KCuNb2O6 (R32)

KCuNb2O6 was modelled from LiNbO3 (R-3c) by replacing Li by Cu, then replacing 50% of the Cu by K in an ordered pattern.

r2SCAN: meta-GGA DFT (VASP), gave the structure
HSE06: hybrid DFT (VASP), at the r2SCAN geometry
PBE: plane-wave DFT (Quantum ESPRESSO), relaxed for itself
SevenNet-0: machine-learned potential, relaxed for itself

Computing times, on virtual CPUs of a shared server
Method | k-points | One run
r2SCAN (VASP) | 6×6×6 | not given
r2SCAN (GPAW) | 6×6×6 | 4.7 min on 8 CPUs
PBE (Quantum ESPRESSO) | 6×6×6 | not given
mBJ (VASP) | 6×6×6 | not given
HSE06 (VASP) | 3×3×3 | not given
SevenNet-0 | n/a | under 1 s on 1 CPU
One run is the wall time to compute the 10-atom cell from scratch, at fixed geometry with those k-points, plus any analysis of its bands, orbitals and charges, which differs between methods.

{"space_group": "R32 (No. 155, hexagonal axes)", "abc_angstrom": [5.421, 5.421, 14.017], "angles": [90, 90, 120], "sites": [["K", "3a", 0, 0, 0], ["Cu", "3b", 0, 0, 0.5], ["O", "9e", 0, 0.3937, 0.5], ["O", "9d", 0, 0.5311, 0], ["Nb", "6c", 0, 0, 0.2492]]}

Nb has 6 O at 1.97 to 2.03 Å; Cu has 3 O at 2.13 Å.

Property | r2SCAN | HSE06 | PBE | SevenNet-0
Band gap (eV) | 0.40 | 1.52 | 0.30 | n/a
Formation energy (eV/atom) | −2.412 | n/a | −2.131 | −2.085
Volume per atom (Å³) | 11.89 | n/a | 12.15 | 12.39
Harmonic-mean electron mass (m_e) | 0.503 | n/a | 0.487 | n/a
Harmonic-mean hole mass (m_e) | n/a | n/a | 3.85 | n/a

In r2SCAN the gap is indirect; the valence edge is mainly Cu d; the conduction edge is mainly Nb d.

At 0 K, SevenNet-0 finds it unstable, with imaginary vibration at the zone centre (down to 149i cm⁻¹).